Relaxed structures: Sn2Se3

In Sn2Se3, every Se atom was replaced by S or Te. Each began in the structure of Sn2Se3, and the atoms and the lattice relaxed within its symmetry.

Sn2Se3 (P-3m1), relaxed in rVV10 (our DFT code):
{"group": "P-3m1", "cell": {"a": 4.095, "c": 9.448}, "sites": [["Se", "1a", 0, 0, 0], ["Se", "2d", "1/3", "2/3", 0.6416], ["Sn", "2d", "1/3", "2/3", 0.1975]]}

Sn2Se3 (P-3m1), relaxed in r2SCAN+rVV10 (VASP):
{"group": "P-3m1", "cell": {"a": 3.995, "c": 9.467}, "sites": [["Se", "1a", 0, 0, 0], ["Se", "2d", "1/3", "2/3", 0.6523], ["Sn", "2d", "1/3", "2/3", 0.191]]}

Sn2Se3 (P-3m1), relaxed in LDA (SIESTA):
{"group": "P-3m1", "cell": {"a": 4.002, "c": 9.23}, "sites": [["Se", "1a", 0, 0, 0], ["Se", "2d", "1/3", "2/3", 0.6393], ["Sn", "2d", "1/3", "2/3", 0.197]]}

Sn2S3 (P-3m1), relaxed in rVV10 (our DFT code):
{"group": "P-3m1", "cell": {"a": 3.938, "c": 9.008}, "sites": [["S", "1a", 0, 0, 0], ["S", "2d", "1/3", "2/3", 0.6509], ["Sn", "2d", "1/3", "2/3", 0.1958]]}

Sn2S3 (P-3m1), relaxed in r2SCAN+rVV10 (VASP):
{"group": "P-3m1", "cell": {"a": 3.848, "c": 9.03}, "sites": [["S", "1a", 0, 0, 0], ["S", "2d", "1/3", "2/3", 0.66], ["Sn", "2d", "1/3", "2/3", 0.1894]]}

Sn2S3 (P-3m1), relaxed in LDA (SIESTA):
{"group": "P-3m1", "cell": {"a": 3.847, "c": 8.707}, "sites": [["S", "1a", 0, 0, 0], ["S", "2d", "1/3", "2/3", 0.6452], ["Sn", "2d", "1/3", "2/3", 0.196]]}

Sn2Te3 (P-3m1), relaxed in rVV10 (our DFT code):
{"group": "P-3m1", "cell": {"a": 4.355, "c": 10.187}, "sites": [["Sn", "2d", "1/3", "2/3", 0.197], ["Te", "1a", 0, 0, 0], ["Te", "2d", "1/3", "2/3", 0.636]]}

Sn2Te3 (P-3m1), relaxed in r2SCAN+rVV10 (VASP):
{"group": "P-3m1", "cell": {"a": 4.253, "c": 10.181}, "sites": [["Sn", "2d", "1/3", "2/3", 0.191], ["Te", "1a", 0, 0, 0], ["Te", "2d", "1/3", "2/3", 0.6463]]}

Sn2Te3 (P-3m1), relaxed in LDA (SIESTA):
{"group": "P-3m1", "cell": {"a": 4.233, "c": 9.935}, "sites": [["Sn", "2d", "1/3", "2/3", 0.1957], ["Te", "1a", 0, 0, 0], ["Te", "2d", "1/3", "2/3", 0.635]]}

Sn2S3 (P-3m1), held on the lattice of Sn2Se3, relaxed in rVV10 (our DFT code):
{"group": "P-3m1", "cell": {"a": 4.095, "c": 9.448}, "sites": [["S", "1a", 0, 0, 0], ["S", "2d", "1/3", "2/3", 0.6775], ["Sn", "2d", "1/3", "2/3", 0.1837]]}

Sn2S3 (P-3m1), held on the lattice of Sn2Se3, relaxed in r2SCAN+rVV10 (VASP):
{"group": "P-3m1", "cell": {"a": 3.995, "c": 9.467}, "sites": [["S", "1a", 0, 0, 0], ["S", "2d", "1/3", "2/3", 0.688], ["Sn", "2d", "1/3", "2/3", 0.1759]]}

Sn2S3 (P-3m1), held on the lattice of Sn2Se3, relaxed in LDA (SIESTA):
{"group": "P-3m1", "cell": {"a": 4.002, "c": 9.23}, "sites": [["S", "1a", 0, 0, 0], ["S", "2d", "1/3", "2/3", 0.6787], ["Sn", "2d", "1/3", "2/3", 0.18]]}
